Relaxed structures: BaSrTi2O6

One point defect at a time was put into BaSrTi2O6: O vacancy (site 2 of 4); Ti vacancy (site 1 of 2). The perfect cell has 30 atoms. Its lattice was held, and the atoms relaxed.

A neutral O vacancy (site 2 of 4) in BaSrTi2O6 (P4mm), 30-atom cell, spin-polarized, relaxed in PBEsol (Quantum ESPRESSO):
{"group": "Cmmm", "cell": {"a": 5.556, "b": 16.669, "c": 7.943}, "sites": [["Ba", "2c", 0, 0.5, 0.5], ["Ba", "4j", 0, 0.1697, 0.5], ["O", "2d", 0, 0, 0.5], ["O", "4i", 0, 0.3291, 0], ["O", "4j", 0, 0.3382, 0.5], ["O", "8m", 0.25, 0.25, 0.2474], ["O", "16r", 0.2454, 0.0815, 0.2296], ["Sr", "2b", 0, 0.5, 0], ["Sr", "4i", 0, 0.1711, 0], ["Ti", "4k", 0, 0, 0.257], ["Ti", "8n", 0, 0.3333, 0.243]]}
